Relaxed structures: Pb6SSe4Te

One point defect at a time was put into Pb6SSe4Te: Se vacancy (site 2 of 4); S-on-Pb antisite (next to 6 Se); Pb interstitial. The perfect cell has 36 atoms. Its lattice was held, and the atoms relaxed.

Pb6SSe4Te (P1), relaxed in r2SCAN:
36
Lattice="2.01 -4.3857 -8.6047 9.5599 6.5786 0.003 9.5599 -6.5786 0.003" pbc="T T T"
Se 14.572 -6.579 -7.842
Se 5.012 -4.386 -7.845
Se 14.572 -2.193 -7.842
Pb 7.981 -4.384 -7.273
Pb 17.541 -2.191 -7.27
Pb 7.981 0.002 -7.273
Te 11.101 -8.772 -6.392
Te 11.101 -4.386 -6.392
Te 11.101 0 -6.392
Pb 14.216 -4.386 -5.772
Pb 4.656 -2.193 -5.775
Pb 14.216 0 -5.772
S 7.573 -6.58 -4.875
S 17.133 -4.387 -4.872
S 7.573 -2.194 -4.875
Pb 10.436 -6.579 -4.219
Pb 10.436 -2.193 -4.219
Pb 10.436 2.193 -4.219
Se 13.61 -2.193 -3.533
Se 4.051 0 -3.536
Se 13.61 2.193 -3.533
Pb 7.046 -4.384 -3.036
Pb 16.605 -2.192 -3.033
Pb 7.046 0.001 -3.036
Se 10.067 -4.386 -2.099
Se 10.067 0 -2.099
Se 10.067 4.385 -2.099
Pb 13.103 -4.385 -1.518
Pb 3.544 -2.193 -1.521
Pb 13.104 0 -1.518
Se 6.511 -2.194 -0.625
Se 16.071 -0.001 -0.622
Se 6.511 2.192 -0.625
Pb 9.557 -6.579 -0.106
Pb 9.557 -2.193 -0.106
Pb 9.557 2.193 -0.106

A neutral Se vacancy (site 2 of 4) in Pb6SSe4Te (P1), 36-atom cell, relaxed in r2SCAN:
35
Lattice="2.01 -4.3857 -8.6047 9.5599 6.5786 0.003 9.5599 -6.5786 0.003" pbc="T T T"
Se 14.584 -6.49 -8.044
Se 5.026 -4.498 -7.92
Se 14.592 -2.26 -7.828
Pb 8.034 -4.367 -7.307
Pb 17.552 -2.16 -7.259
Pb 8.001 0.008 -7.285
Te 11.15 -8.801 -6.39
Te 11.111 -4.414 -6.414
Te 11.122 0 -6.39
Pb 14.195 -4.31 -5.725
Pb 14.268 0.309 -5.59
Pb 4.726 -2.429 -5.52
S 7.556 -6.558 -4.925
S 17.164 -4.393 -4.864
S 7.585 -2.24 -4.908
Pb 10.334 2.2 -4.25
Pb 10.489 -6.583 -4.206
Pb 10.492 -2.2 -4.202
Se 13.607 -2.243 -3.591
Se 4.044 -0.136 -3.563
Pb 6.875 -4.349 -3.228
Pb 16.593 -2.142 -3
Pb 7.046 0.002 -2.989
Se 10.101 -4.408 -2.12
Se 10.025 -0.02 -2.114
Se 10.037 4.379 -2.117
Pb 13.066 -4.306 -1.521
Pb 3.541 -2.11 -1.426
Pb 13.042 0 -1.324
Se 6.491 -2.201 -0.664
Se 6.551 2.187 -0.67
Se 16.053 -0.023 -0.619
Pb 9.522 -6.569 -0.11
Pb 9.571 -2.226 -0.12
Pb 9.579 2.214 -0.091

A neutral Se vacancy (site 2 of 4) in Pb6SSe4Te (P1), 36-atom cell, relaxed in PBEsol (doubtful: it relaxed to a cell whose proportions differ from the given one's by over 8%):
35
Lattice="1.9881 -4.3363 -8.437 9.4405 6.5044 -0.0007 9.4405 -6.5044 -0.0007" pbc="T T T"
Se 14.387 -6.465 -7.787
Se 4.949 -4.4 -7.772
Se 14.404 -2.133 -7.676
Pb 7.895 -4.321 -7.055
Pb 17.336 -2.144 -7.031
Pb 7.883 0.014 -7.049
Te 11.021 -8.684 -6.297
Te 10.975 -4.342 -6.315
Te 10.988 0.009 -6.297
Pb 14.048 -4.307 -5.586
Pb 14.081 0.127 -5.534
Pb 4.643 -2.374 -5.419
S 7.49 -6.498 -4.892
S 16.957 -4.337 -4.872
S 7.5 -2.206 -4.896
Pb 10.275 2.182 -4.158
Pb 10.347 -6.502 -4.137
Pb 10.363 -2.168 -4.128
Se 13.42 -2.158 -3.506
Se 3.991 -0.048 -3.533
Pb 6.828 -4.287 -3.024
Pb 16.387 -2.131 -2.884
Pb 6.951 0.009 -2.88
Se 9.896 -4.343 -2.121
Se 9.915 0.001 -2.101
Se 9.922 4.336 -2.11
Pb 3.525 -2.168 -1.462
Pb 12.9 -4.327 -1.448
Pb 12.908 -0.037 -1.317
Se 6.425 -2.184 -0.723
Se 15.857 0 -0.677
Se 6.444 2.161 -0.706
Pb 9.429 -6.499 -0.114
Pb 9.443 -2.182 -0.118
Pb 9.451 2.185 -0.101

A neutral S-on-Pb antisite (next to 6 Se) in Pb6SSe4Te (P1), 36-atom cell, spin-polarized, relaxed in r2SCAN:
36
Lattice="2.01 -4.3857 -8.6047 9.5599 6.5786 0.003 9.5599 -6.5786 0.003" pbc="T T T"
Se 14.491 -6.571 -7.918
Se 14.51 -2.29 -7.867
Se 4.946 -4.284 -7.802
Pb 8.007 -0.047 -7.275
Pb 17.468 -2.375 -7.102
Pb 7.904 -4.292 -7.018
Te 10.967 -8.766 -6.486
Te 10.977 -4.389 -6.485
Te 10.992 0.004 -6.472
Pb 14.163 -4.356 -5.668
Pb 4.624 -2.239 -5.665
Pb 14.237 0.016 -5.705
S 17.036 -4.367 -4.954
S 7.456 -2.243 -4.992
S 7.476 -6.471 -4.948
Pb 10.645 -6.595 -4.174
Pb 10.614 -2.202 -4.2
Pb 10.657 2.22 -4.173
Se 13.571 2.097 -3.672
Se 13.503 -2.191 -3.588
Se 3.992 0.078 -3.605
Pb 7.077 0.088 -3.061
Pb 7.08 -4.449 -3.04
Pb 16.674 -2.218 -2.917
Se 9.962 -4.389 -2.177
Se 9.935 0.008 -2.195
Se 9.942 4.387 -2.189
Pb 13.145 -4.442 -1.466
Pb 13.122 0.055 -1.414
S 4.245 -2.166 -1.308
Se 6.289 -2.171 -0.671
Se 6.466 2.202 -0.742
Se 15.989 0.002 -0.64
Pb 9.765 -2.196 -0.083
Pb 0.139 -0.02 -0.102
Pb 9.693 2.207 -0.101

A neutral S-on-Pb antisite (next to 6 Se) in Pb6SSe4Te (P1), 36-atom cell, spin-polarized, relaxed in PBEsol (doubtful):
36
Lattice="1.9881 -4.3363 -8.437 9.4405 6.5044 -0.0007 9.4405 -6.5044 -0.0007" pbc="T T T"
Se 14.333 -6.499 -7.763
Se 14.371 -2.218 -7.762
Se 4.899 -4.249 -7.673
Pb 7.883 -0.021 -7.015
Pb 7.806 -4.272 -6.947
Pb 17.258 -2.245 -6.922
Te 10.868 -8.669 -6.362
Te 10.862 -4.341 -6.362
Te 10.889 0.005 -6.342
Pb 14.004 -4.31 -5.57
Pb 4.589 -2.216 -5.566
Pb 14.062 0.017 -5.594
S 7.443 -6.474 -4.875
S 16.868 -4.346 -4.907
S 7.426 -2.17 -4.927
Pb 10.464 -6.52 -4.105
Pb 10.427 -2.178 -4.128
Pb 10.477 2.194 -4.099
Se 13.412 2.082 -3.603
Se 13.361 -2.166 -3.531
Se 3.965 0.045 -3.518
Pb 6.949 -4.404 -2.915
Pb 6.957 0.056 -2.947
Pb 16.436 -2.163 -2.835
Se 9.841 -4.336 -2.134
Se 9.836 0.001 -2.149
Se 9.858 4.338 -2.139
Pb 12.971 -4.384 -1.426
Pb 12.966 0.042 -1.417
S 4.061 -2.167 -1.28
Se 6.178 -2.159 -0.724
Se 15.841 0.017 -0.685
Se 6.411 2.161 -0.708
Pb 9.614 -2.166 -0.086
Pb 0.096 -0.02 -0.111
Pb 9.535 2.186 -0.112

A neutral Pb interstitial in Pb6SSe4Te (P1), 36-atom cell, relaxed in r2SCAN:
37
Lattice="2.01 -4.3857 -8.6047 9.5599 6.5786 0.003 9.5599 -6.5786 0.003" pbc="T T T"
Se 14.556 -2.063 -7.886
Se 14.592 -6.57 -7.844
Se 4.88 -4.388 -7.797
Pb 8.005 0.168 -7.242
Pb 17.505 -2.129 -7.036
Pb 7.891 -4.443 -6.941
Te 11.063 -8.749 -6.381
Te 11.028 -4.296 -6.446
Te 11.121 0.06 -6.377
Pb 4.628 -2.168 -5.657
Pb 14.177 -4.284 -5.592
Pb 14.183 0.081 -5.644
S 7.561 -6.49 -5.124
S 7.421 -2.597 -4.955
S 16.945 -3.964 -4.831
Pb 10.454 -6.509 -4.219
Pb 10.651 -2.188 -4.161
Pb 10.683 2.297 -4.14
Pb 8.004 0.041 -3.91
Se 13.412 -6.497 -3.847
Se 13.544 -2.172 -3.483
Se 13.571 2.232 -3.491
Pb 7.045 -4.414 -2.88
Pb 16.605 -2.042 -2.856
Se 10.109 -4.342 -2.098
Se 10.098 4.474 -2.128
Se 10.183 0.049 -1.961
Pb 5.884 0.072 -1.772
Pb 12.981 -4.256 -1.28
Pb 3.418 -2.181 -1.276
Pb 13.134 0.082 -1.317
Se 6.681 -2.486 -0.72
Se 6.66 2.665 -0.656
Se 16.028 0.077 -0.497
Pb 9.567 -2.16 -0.054
Pb 9.548 -6.534 -0.017
Pb 9.581 2.295 -0.048

A neutral Pb interstitial in Pb6SSe4Te (P1), 36-atom cell, relaxed in PBEsol (doubtful: it relaxed to a cell whose proportions differ from the given one's by over 8%):
37
Lattice="1.9881 -4.3363 -8.437 9.4405 6.5044 -0.0007 9.4405 -6.5044 -0.0007" pbc="T T T"
Se 14.4 -6.471 -7.676
Se 4.847 -4.314 -7.654
Se 14.376 -2.055 -7.705
Pb 7.886 0.195 -7.056
Pb 7.806 -4.418 -6.868
Pb 17.29 -2.109 -6.906
Te 10.949 -8.633 -6.263
Te 10.916 -4.258 -6.321
Te 10.97 0.067 -6.243
Pb 14.008 -4.241 -5.514
Pb 4.59 -2.151 -5.55
Pb 14.002 0.067 -5.533
S 7.452 -6.442 -4.99
S 7.389 -2.54 -4.917
S 16.783 -3.946 -4.762
Pb 10.275 -6.438 -4.138
Pb 10.477 -2.17 -4.09
Pb 10.492 2.279 -4.063
Pb 7.92 0.02 -3.823
Se 13.2 -6.431 -3.736
Se 13.386 -2.128 -3.425
Se 13.401 2.222 -3.431
Pb 6.951 -4.378 -2.853
Pb 16.38 -2.01 -2.794
Se 9.964 -4.298 -2.063
Se 9.954 4.428 -2.079
Se 10.09 0.065 -1.921
Pb 5.805 0.075 -1.727
Pb 12.828 -4.224 -1.28
Pb 3.389 -2.158 -1.294
Pb 12.988 0.075 -1.308
Se 6.596 -2.456 -0.696
Se 6.559 2.614 -0.588
Se 15.868 0.092 -0.537
Pb 9.464 -2.14 -0.058
Pb 9.427 -6.457 -0.026
Pb 9.462 2.279 -0.04
